Relaxed structures: TiCu2Al

In TiCu2Al, every Ti atom was replaced by Co or Mo. Each began in the structure of TiCu2Al, and the atoms and the lattice relaxed within its symmetry.

CoCu2Al (Pmmm), relaxed in PBEsol:
{"group": "Pmmm", "cell": {"a": 3.476, "b": 3.502, "c": 3.746}, "sites": [["Al", "1d", 0.5, 0, 0.5], ["Co", "1g", 0, 0.5, 0.5], ["Cu", "1a", 0, 0, 0], ["Cu", "1f", 0.5, 0.5, 0]]}

MoCu2Al (P2/m), relaxed in PBEsol:
{"group": "P2/m", "cell": {"a": 4.727, "b": 2.556, "c": 4.759, "beta": 111.34}, "sites": [["Al", "1g", 0.5, 0, 0.5], ["Cu", "1a", 0, 0, 0], ["Cu", "1e", 0.5, 0.5, 0], ["Mo", "1f", 0, 0.5, 0.5]]}

MoCu2Al (P2/m), held on the lattice of TiCu2Al, relaxed in r2SCAN:
{"group": "P2/m", "cell": {"a": 4.687, "b": 2.607, "c": 4.943, "beta": 112.62}, "sites": [["Al", "1g", 0.5, 0, 0.5], ["Cu", "1a", 0, 0, 0], ["Cu", "1f", 0, 0.5, 0.5], ["Mo", "1e", 0.5, 0.5, 0]]}

MoCu2Al (P2/m), held on the lattice of TiCu2Al, relaxed in PBEsol:
{"group": "P2/m", "cell": {"a": 4.693, "b": 2.578, "c": 4.922, "beta": 112.89}, "sites": [["Al", "1g", 0.5, 0, 0.5], ["Cu", "1a", 0, 0, 0], ["Cu", "1f", 0, 0.5, 0.5], ["Mo", "1e", 0.5, 0.5, 0]]}
